Trigonal NbSn2S4Se2 from first principles

This crystal was derived from VSn2S4Se2 (P3m1; itself made from SnS2 by substitution) by replacing V by Nb.

Method
The geometry is from PBE+D3(BJ) (420 eV cutoff) under symmetry constraints.

Computing times, on virtual CPUs of a shared Intel Xeon (Granite Rapids) server
Method | k-points | One run
PBE+D3(BJ) | 11×11×2 | 83 s on 1 CPU
One run is the wall time to compute the 9-atom cell from scratch, at fixed geometry with those k-points, plus any analysis of its bands, orbitals and charges, which differs between methods.

The density of states is a broadened average over interpolated bands, and can be 20% or more from the value at the Fermi level itself. The formation energy's elemental references include the S8 molecule.

Properties
Property | PBE+D3(BJ)
Formation energy (eV/atom) | −0.620
Volume per atom (Å³) | 22.02
Density of states at E_F (states/eV per atom) | 0.28

It has no band gap in PBE+D3(BJ), and the states at the Fermi level are mainly Nb d.

Structure
Trigonal, P3m1 (No. 156), with a = 3.608 Å, c = 17.577 Å
S 1c (2/3, 1/3, 0.2527), 1b (1/3, 2/3, 0.4237), 1b (1/3, 2/3, 0.7524), 1c (2/3, 1/3, 0.9048)
Nb 1a (0, 0, 0.6725)
Se 1b (1/3, 2/3, 0.0851), 1c (2/3, 1/3, 0.5802)
Sn 1a (0, 0, 0.9904), 1a (0, 0, 0.3381)